Relaxed structures: Pb3C2Ge

Hydrostatic pressure was applied to Pb3C2Ge. The atoms and the lattice relaxed at each pressure.

Pb3C2Ge (P3m1), unstable to distortion according to a learned potential, relaxed in LDA (VASP):
{"group": "P3m1", "cell": {"a": 3.675, "c": 22.091}, "sites": [["C", "1b", "1/3", "2/3", 0.2469], ["C", "1b", "1/3", "2/3", 0.9721], ["C", "1c", "2/3", "1/3", 0.1094], ["C", "1c", "2/3", "1/3", 0.8339], ["Ge", "1b", "1/3", "2/3", 0.6476], ["Ge", "1c", "2/3", "1/3", 0.4079], ["Pb", "1b", "1/3", "2/3", 0.1445], ["Pb", "1b", "1/3", "2/3", 0.4964], ["Pb", "1b", "1/3", "2/3", 0.8694], ["Pb", "1c", "2/3", "1/3", 0.0071], ["Pb", "1c", "2/3", "1/3", 0.2834], ["Pb", "1c", "2/3", "1/3", 0.7315]]}

Pb3C2Ge (P3m1), at 1 GPa, relaxed in LDA (VASP):
{"group": "P3m1", "cell": {"a": 3.647, "c": 22.01}, "sites": [["C", "1b", "1/3", "2/3", 0.247], ["C", "1b", "1/3", "2/3", 0.9715], ["C", "1c", "2/3", "1/3", 0.1092], ["C", "1c", "2/3", "1/3", 0.8331], ["Ge", "1b", "1/3", "2/3", 0.6449], ["Ge", "1c", "2/3", "1/3", 0.4087], ["Pb", "1b", "1/3", "2/3", 0.1446], ["Pb", "1b", "1/3", "2/3", 0.5009], ["Pb", "1b", "1/3", "2/3", 0.8689], ["Pb", "1c", "2/3", "1/3", 0.0069], ["Pb", "1c", "2/3", "1/3", 0.2839], ["Pb", "1c", "2/3", "1/3", 0.7304]]}

Pb3C2Ge (P3m1), at 2 GPa, relaxed in LDA (VASP):
{"group": "P3m1", "cell": {"a": 3.629, "c": 21.92}, "sites": [["C", "1b", "1/3", "2/3", 0.2475], ["C", "1b", "1/3", "2/3", 0.9715], ["C", "1c", "2/3", "1/3", 0.1094], ["C", "1c", "2/3", "1/3", 0.8327], ["Ge", "1b", "1/3", "2/3", 0.6429], ["Ge", "1c", "2/3", "1/3", 0.4092], ["Pb", "1b", "1/3", "2/3", 0.1451], ["Pb", "1b", "1/3", "2/3", 0.5016], ["Pb", "1b", "1/3", "2/3", 0.8687], ["Pb", "1c", "2/3", "1/3", 0.007], ["Pb", "1c", "2/3", "1/3", 0.2847], ["Pb", "1c", "2/3", "1/3", 0.7298]]}

Pb3C2Ge (P3m1), at 3 GPa, relaxed in LDA (VASP):
{"group": "P3m1", "cell": {"a": 3.612, "c": 21.843}, "sites": [["C", "1b", "1/3", "2/3", 0.2479], ["C", "1b", "1/3", "2/3", 0.9714], ["C", "1c", "2/3", "1/3", 0.1096], ["C", "1c", "2/3", "1/3", 0.8324], ["Ge", "1b", "1/3", "2/3", 0.6413], ["Ge", "1c", "2/3", "1/3", 0.4096], ["Pb", "1b", "1/3", "2/3", 0.1454], ["Pb", "1b", "1/3", "2/3", 0.5021], ["Pb", "1b", "1/3", "2/3", 0.8686], ["Pb", "1c", "2/3", "1/3", 0.0071], ["Pb", "1c", "2/3", "1/3", 0.2853], ["Pb", "1c", "2/3", "1/3", 0.7293]]}
